Orthorhombic ReMoO6 from first principles

ReMoO6 was built from WMoO6 (Cmmm; itself made from WO3 by substitution) by replacing W by Re.

We optimised the atoms and lattice with plane-wave PBE, keeping the symmetry. For comparison we relaxed it with the machine-learned potential PET-MAD-S 1.6 and r2SCAN.

Computing times, on virtual CPUs of a shared Intel Xeon (Granite Rapids) server
Method | k-points | One run
PBE | 5×5×5 | 1.7 min on 2 CPUs
r2SCAN | 5×5×5 | 2 min on 1 CPU
PET-MAD-S 1.6 | n/a | under 1 s on 1 CPU
One run is the wall time to compute the 24-atom cell from scratch, at fixed geometry with those k-points, plus any analysis of its bands, orbitals and charges, which differs between methods.

A machine-learned potential finds that this structure, once disturbed, distorts and gains at least 14 meV per atom. The density of states is a broadened average over interpolated bands, and can be 20% or more from the value at the Fermi level itself. The orbitals' densities at the program's own Fermi level add up to more than the PBE density of states. Two such values in three are over 10% too low, and some by half.

{"space_group": "Cmmm (No. 65)", "abc_angstrom": [7.393, 12.821, 7.589], "angles": [90, 90, 90], "sites": [["O", "8p", 0.3242, 0.1059, 0], ["O", "4i", 0, 0.2154, 0], ["O", "4l", 0, 0.5, 0.2486], ["O", "8m", 0.25, 0.25, 0.253], ["O", "8q", 0.3213, 0.1092, 0.5], ["O", "4j", 0, 0.2153, 0.5], ["Mo", "4e", 0.25, 0.25, 0], ["Mo", "2c", 0, 0.5, 0.5], ["Re", "2b", 0, 0.5, 0], ["Re", "4f", 0.25, 0.25, 0.5]]}

Property | PBE | PET-MAD-S 1.6 | r2SCAN
Formation energy (eV/atom) | −1.759 | n/a | −1.858
Volume per atom (Å³) | 14.99 | 14.62 | 14.65
Bulk modulus (GPa) | n/a | 177 | n/a
Density of states within 0.4 eV of E_F (states/eV per atom) | 0.22 | n/a | 0.21

It has no band gap in PBE, and the states at the Fermi level are mainly O p, Re d and Mo d.

At 0 K, PET-MAD-S 1.6 finds it unstable, with imaginary vibration at the zone centre (down to 96i cm⁻¹).